Relaxed structures: CuZnSe2

Films of CuZnSe2 with (11-20) faces were cut to different thicknesses. Each has the bulk's composition, and bare surfaces. Indices refer to the conventional cell of the ordered crystal (R3m). On the cubic axes of the simpler crystal in which Cu and Zn aren't told apart, (11-20) is of the type {110}. The in-plane lattice was held at the bulk's, and all atoms relaxed.

The (11-20) surface of CuZnSe2 (R3m), 4.0 Å film, relaxed in PBE (VASP):
8
Lattice="6.924 0.002 0 -2.2691 6.4766 0 0 0 14.9816" pbc="T T F"
Se 1.343 6.416 6.181
Se -0.95 3.078 6.451
Cu 5.569 0.842 7.137
Zn 1.049 4.241 7.228
Zn 2.183 1.002 7.753
Cu 4.435 4.08 7.844
Se -2.085 6.316 8.53
Se 2.478 3.177 8.8

The (11-20) surface of CuZnSe2 (R3m), 5.9 Å film, relaxed in PBE (VASP):
12
Lattice="6.924 0.002 0 -2.2691 6.4766 0 0 0 16.9632" pbc="T T F"
Se 3.415 0.009 6.264
Se -1.078 3.128 6.481
Zn 1.027 4.187 6.912
Cu 5.463 0.861 6.987
Zn 2.563 0.695 8.482
Se 2.585 3.216 8.482
Cu 4.924 4.048 8.482
Se -2.153 6.447 8.482
Cu 5.463 0.861 9.976
Zn 1.027 4.187 10.051
Se -1.078 3.128 10.483
Se 3.415 0.009 10.699

The (11-20) surface of CuZnSe2 (R3m), 7.9 Å film, relaxed in PBE (VASP):
16
Lattice="6.924 0.002 0 -2.2691 6.4766 0 0 0 18.9448" pbc="T T F"
Se 1.15 6.447 6.18
Se -1.079 3.105 6.517
Cu 5.424 0.862 6.978
Zn 0.989 4.224 7.029
Zn 2.446 0.742 8.281
Cu 4.823 4.077 8.386
Se 0.038 0.008 8.533
Se 2.5 3.21 8.578
Se -1.097 3.246 10.412
Se 1.366 6.449 10.367
Cu 5.958 0.839 10.558
Zn 1.312 3.981 10.664
Zn 2.123 0.985 11.915
Cu 4.29 4.101 11.966
Se -2.213 6.343 12.428
Se 2.284 3.208 12.765
